Relaxed structures: Ga3Al3P4As2

In Ga3Al3P4As2, every As atom was replaced by N or Sb. Each began in the structure of Ga3Al3P4As2, and the atoms and the lattice relaxed within its symmetry.

Ga3Al3P4As2 (P3m1), relaxed in HSE06 (our DFT code):
{"group": "P3m1", "cell": {"a": 3.918, "c": 19.187}, "sites": [["Al", "1a", 0, 0, 0.5], ["Al", "1c", "2/3", "1/3", 0.3365], ["Al", "1c", "2/3", "1/3", 0.8365], ["As", "1b", "1/3", "2/3", 0.2914], ["As", "1b", "1/3", "2/3", 0.7916], ["Ga", "1a", 0, 0, 0.0001], ["Ga", "1b", "1/3", "2/3", 0.1634], ["Ga", "1b", "1/3", "2/3", 0.6636], ["P", "1a", 0, 0, 0.1235], ["P", "1a", 0, 0, 0.6235], ["P", "1c", "2/3", "1/3", 0.4601], ["P", "1c", "2/3", "1/3", 0.9599]]}

Ga3Al3P4As2 (P3m1), relaxed in PBEsol (VASP):
{"group": "P3m1", "cell": {"a": 3.908, "c": 19.141}, "sites": [["Al", "1a", 0, 0, 0.5002], ["Al", "1c", "2/3", "1/3", 0.3363], ["Al", "1c", "2/3", "1/3", 0.8368], ["As", "1b", "1/3", "2/3", 0.2908], ["As", "1b", "1/3", "2/3", 0.7914], ["Ga", "1a", 0, 0, 0.0003], ["Ga", "1b", "1/3", "2/3", 0.1629], ["Ga", "1b", "1/3", "2/3", 0.6636], ["P", "1a", 0, 0, 0.1234], ["P", "1a", 0, 0, 0.6238], ["P", "1c", "2/3", "1/3", 0.4601], ["P", "1c", "2/3", "1/3", 0.9604]]}

Ga3Al3P4As2 (P3m1), relaxed in PBEsol+SOC (our DFT code):
{"group": "P3m1", "cell": {"a": 3.906, "c": 19.131}, "sites": [["Al", "1a", 0, 0, 0.5002], ["Al", "1c", "2/3", "1/3", 0.3363], ["Al", "1c", "2/3", "1/3", 0.8367], ["As", "1b", "1/3", "2/3", 0.2908], ["As", "1b", "1/3", "2/3", 0.7914], ["Ga", "1a", 0, 0, 0.0003], ["Ga", "1b", "1/3", "2/3", 0.163], ["Ga", "1b", "1/3", "2/3", 0.6636], ["P", "1a", 0, 0, 0.1235], ["P", "1a", 0, 0, 0.6238], ["P", "1c", "2/3", "1/3", 0.4601], ["P", "1c", "2/3", "1/3", 0.9603]]}

Ga3Al3P4N2 (P3m1), relaxed in PBEsol (VASP):
{"group": "P3m1", "cell": {"a": 3.599, "c": 17.986}, "sites": [["Al", "1a", 0, 0, 0.5008], ["Al", "1c", "2/3", "1/3", 0.3178], ["Al", "1c", "2/3", "1/3", 0.8187], ["Ga", "1a", 0, 0, 0.0009], ["Ga", "1b", "1/3", "2/3", 0.1823], ["Ga", "1b", "1/3", "2/3", 0.6836], ["N", "1b", "1/3", "2/3", 0.2917], ["N", "1b", "1/3", "2/3", 0.7934], ["P", "1a", 0, 0, 0.1304], ["P", "1a", 0, 0, 0.6318], ["P", "1c", "2/3", "1/3", 0.4487], ["P", "1c", "2/3", "1/3", 0.9501]]}

Ga3Al3P4N2 (P3m1), relaxed in r2SCAN (our DFT code):
{"group": "P3m1", "cell": {"a": 3.61, "c": 17.971}, "sites": [["Al", "1a", 0, 0, 0.5005], ["Al", "1c", "2/3", "1/3", 0.3182], ["Al", "1c", "2/3", "1/3", 0.8195], ["Ga", "1a", 0, 0, 0.0006], ["Ga", "1b", "1/3", "2/3", 0.1817], ["Ga", "1b", "1/3", "2/3", 0.6832], ["N", "1b", "1/3", "2/3", 0.2915], ["N", "1b", "1/3", "2/3", 0.793], ["P", "1a", 0, 0, 0.1306], ["P", "1a", 0, 0, 0.6316], ["P", "1c", "2/3", "1/3", 0.4491], ["P", "1c", "2/3", "1/3", 0.9504]]}

Ga3Al3P4N2 (P3m1), relaxed in PBEsol+SOC (our DFT code):
{"group": "P3m1", "cell": {"a": 3.6, "c": 17.987}, "sites": [["Al", "1a", 0, 0, 0.5007], ["Al", "1c", "2/3", "1/3", 0.3178], ["Al", "1c", "2/3", "1/3", 0.8187], ["Ga", "1a", 0, 0, 0.0009], ["Ga", "1b", "1/3", "2/3", 0.1823], ["Ga", "1b", "1/3", "2/3", 0.6836], ["N", "1b", "1/3", "2/3", 0.2917], ["N", "1b", "1/3", "2/3", 0.7934], ["P", "1a", 0, 0, 0.1304], ["P", "1a", 0, 0, 0.6317], ["P", "1c", "2/3", "1/3", 0.4487], ["P", "1c", "2/3", "1/3", 0.95]]}

Ga3Al3P4Sb2 (P3m1), relaxed in PBEsol (VASP):
{"group": "P3m1", "cell": {"a": 4.017, "c": 19.785}, "sites": [["Al", "1a", 0, 0, 0.5004], ["Al", "1c", "2/3", "1/3", 0.3449], ["Al", "1c", "2/3", "1/3", 0.8451], ["Ga", "1a", 0, 0, 0.0007], ["Ga", "1b", "1/3", "2/3", 0.1559], ["Ga", "1b", "1/3", "2/3", 0.656], ["P", "1a", 0, 0, 0.1201], ["P", "1a", 0, 0, 0.6201], ["P", "1c", "2/3", "1/3", 0.4644], ["P", "1c", "2/3", "1/3", 0.9643], ["Sb", "1b", "1/3", "2/3", 0.289], ["Sb", "1b", "1/3", "2/3", 0.7892]]}

Ga3Al3P4Sb2 (P3m1), relaxed in r2SCAN (our DFT code):
{"group": "P3m1", "cell": {"a": 4.026, "c": 19.802}, "sites": [["Al", "1a", 0, 0, 0.5003], ["Al", "1c", "2/3", "1/3", 0.3443], ["Al", "1c", "2/3", "1/3", 0.8442], ["Ga", "1a", 0, 0, 0.0005], ["Ga", "1b", "1/3", "2/3", 0.1567], ["Ga", "1b", "1/3", "2/3", 0.6569], ["P", "1a", 0, 0, 0.12], ["P", "1a", 0, 0, 0.6199], ["P", "1c", "2/3", "1/3", 0.4639], ["P", "1c", "2/3", "1/3", 0.9636], ["Sb", "1b", "1/3", "2/3", 0.2898], ["Sb", "1b", "1/3", "2/3", 0.7899]]}

Ga3Al3P4Sb2 (P3m1), relaxed in PBEsol+SOC (our DFT code):
{"group": "P3m1", "cell": {"a": 4.015, "c": 19.766}, "sites": [["Al", "1a", 0, 0, 0.5005], ["Al", "1c", "2/3", "1/3", 0.3447], ["Al", "1c", "2/3", "1/3", 0.8452], ["Ga", "1a", 0, 0, 0.0006], ["Ga", "1b", "1/3", "2/3", 0.1554], ["Ga", "1b", "1/3", "2/3", 0.6562], ["P", "1a", 0, 0, 0.1202], ["P", "1a", 0, 0, 0.6202], ["P", "1c", "2/3", "1/3", 0.4644], ["P", "1c", "2/3", "1/3", 0.9644], ["Sb", "1b", "1/3", "2/3", 0.2889], ["Sb", "1b", "1/3", "2/3", 0.7894]]}

Ga3Al3P4Sb2 (P3m1), held on the lattice of Ga3Al3P4As2, relaxed in HSE06 (our DFT code):
{"group": "P3m1", "cell": {"a": 3.918, "c": 19.187}, "sites": [["Al", "1a", 0, 0, 0.4999], ["Al", "1c", "2/3", "1/3", 0.345], ["Al", "1c", "2/3", "1/3", 0.8445], ["Ga", "1a", 0, 0, 0.0001], ["Ga", "1b", "1/3", "2/3", 0.1561], ["Ga", "1b", "1/3", "2/3", 0.6559], ["P", "1a", 0, 0, 0.1205], ["P", "1a", 0, 0, 0.6202], ["P", "1c", "2/3", "1/3", 0.465], ["P", "1c", "2/3", "1/3", 0.9644], ["Sb", "1b", "1/3", "2/3", 0.2893], ["Sb", "1b", "1/3", "2/3", 0.789]]}

Ga3Al3P4Sb2 (P3m1), held on the lattice of Ga3Al3P4As2, relaxed in PBEsol (VASP):
{"group": "P3m1", "cell": {"a": 3.908, "c": 19.141}, "sites": [["Al", "1a", 0, 0, 0.4999], ["Al", "1c", "2/3", "1/3", 0.3452], ["Al", "1c", "2/3", "1/3", 0.8455], ["Ga", "1a", 0, 0, 0.0004], ["Ga", "1b", "1/3", "2/3", 0.155], ["Ga", "1b", "1/3", "2/3", 0.6555], ["P", "1a", 0, 0, 0.1206], ["P", "1a", 0, 0, 0.6204], ["P", "1c", "2/3", "1/3", 0.4654], ["P", "1c", "2/3", "1/3", 0.9654], ["Sb", "1b", "1/3", "2/3", 0.2882], ["Sb", "1b", "1/3", "2/3", 0.7885]]}

Ga3Al3P4Sb2 (P3m1), held on the lattice of Ga3Al3P4As2, relaxed in r2SCAN (our DFT code):
{"group": "P3m1", "cell": {"a": 3.913, "c": 19.163}, "sites": [["Al", "1a", 0, 0, 0.5], ["Al", "1c", "2/3", "1/3", 0.3448], ["Al", "1c", "2/3", "1/3", 0.8447], ["Ga", "1a", 0, 0, 0.0003], ["Ga", "1b", "1/3", "2/3", 0.1559], ["Ga", "1b", "1/3", "2/3", 0.656], ["P", "1a", 0, 0, 0.1205], ["P", "1a", 0, 0, 0.6204], ["P", "1c", "2/3", "1/3", 0.465], ["P", "1c", "2/3", "1/3", 0.9646], ["Sb", "1b", "1/3", "2/3", 0.2889], ["Sb", "1b", "1/3", "2/3", 0.789]]}

Ga3Al3P4Sb2 (P3m1), held on the lattice of Ga3Al3P4As2, relaxed in PBEsol+SOC (our DFT code):
{"group": "P3m1", "cell": {"a": 3.906, "c": 19.131}, "sites": [["Al", "1a", 0, 0, 0.4999], ["Al", "1c", "2/3", "1/3", 0.3451], ["Al", "1c", "2/3", "1/3", 0.8456], ["Ga", "1a", 0, 0, 0.0003], ["Ga", "1b", "1/3", "2/3", 0.1548], ["Ga", "1b", "1/3", "2/3", 0.6556], ["P", "1a", 0, 0, 0.1207], ["P", "1a", 0, 0, 0.6205], ["P", "1c", "2/3", "1/3", 0.4654], ["P", "1c", "2/3", "1/3", 0.9655], ["Sb", "1b", "1/3", "2/3", 0.2881], ["Sb", "1b", "1/3", "2/3", 0.7886]]}
